Relaxed structures: BaHfGe2Cl

A uniaxial stress strained BaHfGe2Cl along [100]. Positive strain is tensile. Indices refer to the conventional cell of the ordered crystal (Cc). The atoms and the rest of the lattice relaxed, so that the only stress is the imposed one.

BaHfGe2Cl (Cc), relaxed in r2SCAN (VASP):
{"group": "Cc", "cell": {"a": 16.411, "b": 5.391, "c": 6.144, "beta": 102.56}, "sites": [["Ba", "4a", 0.1254, 0.2578, 0.4508], ["Cl", "4a", 0.4749, 0.0901, 0.1796], ["Ge", "4a", 0.2301, 0.2323, 0.0052], ["Ge", "4a", 0.3228, 0.439, 0.7424], ["Hf", "4a", 0.3468, 0.0616, 0.372]]}

BaHfGe2Cl (Cc), relaxed in PBE (CP2K):
{"group": "Cc", "cell": {"a": 16.696, "b": 5.46, "c": 6.2, "beta": 102.91}, "sites": [["Ba", "4a", 0.1259, 0.2589, 0.4489], ["Cl", "4a", 0.4723, 0.0928, 0.1805], ["Ge", "4a", 0.2307, 0.2298, 0.0037], ["Ge", "4a", 0.3245, 0.4375, 0.7427], ["Hf", "4a", 0.3466, 0.0635, 0.3742]]}

BaHfGe2Cl (Cc), -2.4% uniaxial strain along [100], relaxed in r2SCAN (VASP):
{"group": "Cc", "cell": {"a": 16.013, "b": 5.421, "c": 6.177, "beta": 102.57}, "sites": [["Ba", "4a", 0.1237, 0.254, 0.4487], ["Cl", "4a", 0.4758, 0.0894, 0.1799], ["Ge", "4a", 0.2293, 0.2361, 0.0051], ["Ge", "4a", 0.3246, 0.4376, 0.7435], ["Hf", "4a", 0.3465, 0.0638, 0.3727]]}

BaHfGe2Cl (Cc), -2.4% uniaxial strain along [100], relaxed in PBEsol (GPAW):
{"group": "Cc", "cell": {"a": 15.873, "b": 5.401, "c": 6.076, "beta": 103.23}, "sites": [["Ba", "4a", 0.1229, 0.2556, 0.4427], ["Cl", "4a", 0.4763, 0.1051, 0.1854], ["Ge", "4a", 0.2282, 0.2338, 0.002], ["Ge", "4a", 0.325, 0.4344, 0.7408], ["Hf", "4a", 0.3476, 0.0672, 0.3791]]}

BaHfGe2Cl (Cc), -2.4% uniaxial strain along [100], relaxed in PBE (CP2K):
{"group": "Cc", "cell": {"a": 16.294, "b": 5.488, "c": 6.231, "beta": 102.87}, "sites": [["Ba", "4a", 0.1242, 0.2556, 0.4476], ["Cl", "4a", 0.4733, 0.0929, 0.1803], ["Ge", "4a", 0.2298, 0.2332, 0.0037], ["Ge", "4a", 0.3263, 0.436, 0.7436], ["Hf", "4a", 0.3463, 0.0661, 0.3748]]}

BaHfGe2Cl (Cc), -1.2% uniaxial strain along [100], relaxed in r2SCAN (VASP):
{"group": "Cc", "cell": {"a": 16.211, "b": 5.406, "c": 6.159, "beta": 102.51}, "sites": [["Ba", "4a", 0.1246, 0.2559, 0.4499], ["Cl", "4a", 0.4754, 0.0895, 0.1796], ["Ge", "4a", 0.2297, 0.2341, 0.0054], ["Ge", "4a", 0.3236, 0.4385, 0.7429], ["Hf", "4a", 0.3467, 0.0622, 0.3722]]}

BaHfGe2Cl (Cc), -1.2% uniaxial strain along [100], relaxed in PBEsol (GPAW):
{"group": "Cc", "cell": {"a": 16.068, "b": 5.387, "c": 6.06, "beta": 103.02}, "sites": [["Ba", "4a", 0.124, 0.2578, 0.4448], ["Cl", "4a", 0.4758, 0.103, 0.1843], ["Ge", "4a", 0.2285, 0.2316, 0.0027], ["Ge", "4a", 0.3239, 0.4355, 0.7403], ["Hf", "4a", 0.3477, 0.0654, 0.3778]]}

BaHfGe2Cl (Cc), -1.2% uniaxial strain along [100], relaxed in PBE (CP2K):
{"group": "Cc", "cell": {"a": 16.495, "b": 5.474, "c": 6.215, "beta": 102.86}, "sites": [["Ba", "4a", 0.1251, 0.2575, 0.4483], ["Cl", "4a", 0.4729, 0.0928, 0.1803], ["Ge", "4a", 0.2302, 0.2314, 0.0038], ["Ge", "4a", 0.3253, 0.4369, 0.7432], ["Hf", "4a", 0.3465, 0.0647, 0.3745]]}

BaHfGe2Cl (Cc), +1.2% uniaxial strain along [100], relaxed in r2SCAN (VASP):
{"group": "Cc", "cell": {"a": 16.608, "b": 5.378, "c": 6.129, "beta": 102.63}, "sites": [["Ba", "4a", 0.1262, 0.2593, 0.4512], ["Cl", "4a", 0.4743, 0.0907, 0.18], ["Ge", "4a", 0.2305, 0.2307, 0.0049], ["Ge", "4a", 0.322, 0.4396, 0.7419], ["Hf", "4a", 0.3469, 0.0606, 0.372]]}

BaHfGe2Cl (Cc), +1.2% uniaxial strain along [100], relaxed in PBEsol (GPAW):
{"group": "Cc", "cell": {"a": 16.461, "b": 5.358, "c": 6.031, "beta": 102.93}, "sites": [["Ba", "4a", 0.1258, 0.2615, 0.4466], ["Cl", "4a", 0.4747, 0.1018, 0.1839], ["Ge", "4a", 0.2294, 0.2276, 0.003], ["Ge", "4a", 0.3221, 0.4368, 0.7392], ["Hf", "4a", 0.348, 0.0637, 0.3772]]}

BaHfGe2Cl (Cc), +1.2% uniaxial strain along [100], relaxed in PBE (CP2K):
{"group": "Cc", "cell": {"a": 16.899, "b": 5.446, "c": 6.189, "beta": 103.02}, "sites": [["Ba", "4a", 0.1267, 0.2602, 0.4493], ["Cl", "4a", 0.4716, 0.0928, 0.181], ["Ge", "4a", 0.2311, 0.2284, 0.0034], ["Ge", "4a", 0.3238, 0.438, 0.7423], ["Hf", "4a", 0.3467, 0.0625, 0.374]]}

BaHfGe2Cl (Cc), +2.4% uniaxial strain along [100], relaxed in r2SCAN (VASP):
{"group": "Cc", "cell": {"a": 16.805, "b": 5.365, "c": 6.117, "beta": 102.75}, "sites": [["Ba", "4a", 0.1269, 0.2607, 0.4513], ["Cl", "4a", 0.4738, 0.0913, 0.1805], ["Ge", "4a", 0.231, 0.2293, 0.0046], ["Ge", "4a", 0.3213, 0.4401, 0.7416], ["Hf", "4a", 0.347, 0.0597, 0.3721]]}

BaHfGe2Cl (Cc), +2.4% uniaxial strain along [100], relaxed in PBEsol (GPAW):
{"group": "Cc", "cell": {"a": 16.657, "b": 5.345, "c": 6.018, "beta": 102.98}, "sites": [["Ba", "4a", 0.1267, 0.2629, 0.4469], ["Cl", "4a", 0.4741, 0.1016, 0.1842], ["Ge", "4a", 0.2298, 0.2259, 0.003], ["Ge", "4a", 0.3213, 0.4372, 0.7387], ["Hf", "4a", 0.3481, 0.0631, 0.3772]]}

BaHfGe2Cl (Cc), +2.4% uniaxial strain along [100], relaxed in PBE (CP2K):
{"group": "Cc", "cell": {"a": 17.099, "b": 5.434, "c": 6.18, "beta": 103.16}, "sites": [["Ba", "4a", 0.1276, 0.2612, 0.4491], ["Cl", "4a", 0.4708, 0.0924, 0.1819], ["Ge", "4a", 0.2316, 0.2272, 0.003], ["Ge", "4a", 0.3231, 0.4385, 0.742], ["Hf", "4a", 0.3468, 0.0617, 0.374]]}

BaHfGe2Cl (Cc), +2.4% uniaxial strain along [100], other dimensions held, relaxed in r2SCAN (VASP):
{"group": "Cc", "cell": {"a": 16.805, "b": 5.392, "c": 6.149, "beta": 102.85}, "sites": [["Ba", "4a", 0.1273, 0.2607, 0.4525], ["Cl", "4a", 0.4734, 0.0865, 0.1797], ["Ge", "4a", 0.231, 0.2297, 0.0042], ["Ge", "4a", 0.3215, 0.4409, 0.7428], ["Hf", "4a", 0.3467, 0.059, 0.3708]]}

BaHfGe2Cl (Cc), +2.4% uniaxial strain along [100], other dimensions held, relaxed in PBEsol (GPAW):
{"group": "Cc", "cell": {"a": 16.657, "b": 5.372, "c": 6.052, "beta": 103.24}, "sites": [["Ba", "4a", 0.127, 0.2626, 0.4474], ["Cl", "4a", 0.4737, 0.0978, 0.1844], ["Ge", "4a", 0.2299, 0.2267, 0.002], ["Ge", "4a", 0.3216, 0.4376, 0.7399], ["Hf", "4a", 0.3477, 0.0628, 0.3764]]}

BaHfGe2Cl (Cc), +2.4% uniaxial strain along [100], other dimensions held, relaxed in PBE (CP2K):
{"group": "Cc", "cell": {"a": 17.099, "b": 5.46, "c": 6.208, "beta": 103.2}, "sites": [["Ba", "4a", 0.1281, 0.2614, 0.45], ["Cl", "4a", 0.4705, 0.0883, 0.181], ["Ge", "4a", 0.2317, 0.2274, 0.0028], ["Ge", "4a", 0.3233, 0.4394, 0.7433], ["Hf", "4a", 0.3465, 0.0611, 0.3729]]}
